Relaxed structures: CrMoN2

Films of CrMoN2 with (10-10) faces were cut to different thicknesses. Each has the bulk's composition, and bare surfaces. Indices refer to the conventional cell of the ordered crystal (P63/mmc). The in-plane lattice was held at the bulk's, and all atoms relaxed.

The (10-10) surface of CrMoN2 (P63/mmc), 4.8 Å film, relaxed in PBE (Quantum ESPRESSO) (doubtful):
16
Lattice="2.7692 0 0 0 10.9591 0 0 0 17.0003" pbc="T T F"
N 0 1.355 6.186
N 0 4.125 6.186
Cr 1.385 2.74 6.415
Mo 1.385 0.335 7.356
Mo 1.385 5.145 7.356
N 0 6.782 7.83
N 0 9.656 7.83
Cr 1.385 8.219 8.349
Cr 0 2.74 8.652
N 1.385 1.303 9.17
N 1.385 4.177 9.17
Mo 0 5.814 9.644
Mo 0 10.624 9.644
Cr 0 8.219 10.586
N 1.385 6.834 10.815
N 1.385 9.604 10.815

The (10-10) surface of CrMoN2 (P63/mmc), 7.2 Å film, relaxed in PBE (Quantum ESPRESSO) (doubtful):
24
Lattice="2.7692 0 0 0 10.9591 0 0 0 19.4005" pbc="T T F"
N 0 1.442 6.584
N 0 4.037 6.584
Mo 1.385 0.098 7.333
Cr 1.385 2.74 7.254
Mo 1.385 5.381 7.333
Cr 1.385 8.219 7.54
N 0 6.93 8.024
N 0 9.509 8.024
N 1.385 1.479 8.9
N 1.385 4.001 8.9
Mo 0 0 9.7
Cr 0 2.74 9.7
Mo 0 5.48 9.7
Cr 0 8.219 9.701
N 1.385 6.958 10.501
N 1.385 9.48 10.501
N 0 1.45 11.377
N 0 4.029 11.377
Cr 1.385 2.74 11.861
Mo 1.385 5.578 12.067
Cr 1.385 8.219 12.147
Mo 1.385 10.861 12.067
N 0 6.922 12.817
N 0 9.517 12.817

The (10-10) surface of CrMoN2 (P63/mmc), 9.6 Å film, relaxed in PBE (Quantum ESPRESSO) (doubtful):
32
Lattice="2.7692 0 0 0 10.9591 0 0 0 21.8007" pbc="T T F"
N 0 1.45 6.588
N 0 4.029 6.588
Mo 1.385 0.098 7.349
Cr 1.385 2.74 7.276
Mo 1.385 5.382 7.349
Cr 1.385 8.219 7.531
N 0 6.928 7.998
N 0 9.511 7.998
N 1.385 1.489 8.907
N 1.385 3.991 8.907
Mo 0 5.484 9.644
Mo 0 10.955 9.644
Cr 0 2.74 9.719
Cr 0 8.219 9.708
N 1.385 6.942 10.503
N 1.385 9.496 10.503
N 0 1.463 11.298
N 0 4.017 11.298
Cr 1.385 2.74 12.092
Cr 1.385 8.219 12.081
Mo 1.385 0.004 12.157
Mo 1.385 5.475 12.157
N 0 6.968 12.894
N 0 9.471 12.894
N 1.385 1.449 13.803
N 1.385 4.031 13.803
Cr 0 2.74 14.269
Mo 0 5.578 14.452
Cr 0 8.219 14.525
Mo 0 10.861 14.452
N 1.385 6.93 15.212
N 1.385 9.509 15.212

The (10-10) surface of CrMoN2 (P63/mmc), 12.0 Å film, relaxed in PBE (Quantum ESPRESSO) (doubtful):
40
Lattice="2.7692 0 0 0 10.9591 0 0 0 24.2009" pbc="T T F"
N 0 1.454 6.583
N 0 4.026 6.583
Mo 1.385 0.102 7.335
Cr 1.385 2.74 7.275
Mo 1.385 5.378 7.335
Cr 1.385 8.219 7.535
N 0 6.926 7.996
N 0 9.512 7.996
N 1.385 1.483 8.908
N 1.385 3.997 8.908
Cr 0 2.74 9.721
Mo 0 5.484 9.664
Cr 0 8.219 9.72
Mo 0 10.954 9.664
N 1.385 6.958 10.501
N 1.385 9.48 10.501
N 0 1.471 11.295
N 0 4.008 11.295
Mo 1.385 0 12.1
Cr 1.385 2.74 12.097
Mo 1.385 5.48 12.1
Cr 1.385 8.219 12.104
N 0 6.951 12.906
N 0 9.488 12.906
N 1.385 1.479 13.7
N 1.385 4.001 13.7
Mo 0 0.005 14.537
Cr 0 2.74 14.481
Mo 0 5.475 14.537
Cr 0 8.219 14.479
N 1.385 6.962 15.293
N 1.385 9.476 15.293
N 0 1.447 16.204
N 0 4.033 16.204
Cr 1.385 2.74 16.666
Mo 1.385 5.581 16.866
Cr 1.385 8.219 16.926
Mo 1.385 10.858 16.866
N 0 6.933 17.618
N 0 9.505 17.618
